Ti5W3CN3 (Imm2)

The starting structure is that of Ti2N (P4_2/mnm), with 1/4 of the N replaced by C and 3/8 of the Ti replaced by W in one ordered arrangement.

VASP relaxed the cell in r2SCAN, with PBE PAW potentials (C, N, Ti_sv, W_sv), a 520 eV cutoff, Gaussian smearing of 0.1 eV. A copy was also relaxed with the machine-learned potential SevenNet-l3i5.

Computing times, on virtual CPUs of a shared Intel Xeon server
Method | k-points | One run
r2SCAN (VASP) | 7×7×7 | not given
r2SCAN (GPAW) | 7×7×7 | 20 min on 8 CPUs
MGGAC (VASP) | 7×7×7 | not given
SevenNet-l3i5 | n/a | 1.1 s on 1 CPU
One run is the wall time to compute the 12-atom cell from scratch, at fixed geometry with those k-points, plus any analysis of its bands, orbitals and charges, which differs between methods.

A machine-learned potential finds that this structure, once disturbed, distorts and gains at least 66 meV per atom. The formation energy's elemental references include diamond-cubic C. The density of states is a broadened average over interpolated bands, and can be 20% or more from the value at the Fermi level itself. The k-mesh alone can make changes of about 3% in the density of states, so its trend here is hardly resolved.

The crystal is orthorhombic (Imm2). Its primitive cell in POSCAR format:
Ti5W3CN3
1.0
-3.0394 3.501 3.4987
3.0394 -3.501 3.4987
3.0394 3.501 -3.4987
C N Ti W
1 3 5 3
Direct
0.7472 0.7472 0
0.2522 0.9994 0.7472
0.7501 0.2501 0.5
0.2522 0.505 0.2528
0.9579 0.9997 0.4572
0.4568 0.4568 0
0.5424 0.9997 0.0418
0.9579 0.5007 0.9582
0.5424 0.5007 0.5428
0.0394 0.0394 0
0.0373 0.5373 0.5
0.4642 0.9642 0.5

At 0 K, SevenNet-l3i5 finds it unstable, with imaginary vibration at the zone centre (down to 86i cm⁻¹).

Property | Method and value
Formation energy (eV/atom) | r2SCAN gives −0.842, SevenNet-l3i5 gives −0.762
Volume per atom (Å³) | r2SCAN gives 12.41, SevenNet-l3i5 gives 12.43
Density of states within 0.4 eV of E_F (states/eV per atom) | r2SCAN gives 0.58

It has no band gap in r2SCAN, and the states at the Fermi level are mainly Ti d and W d.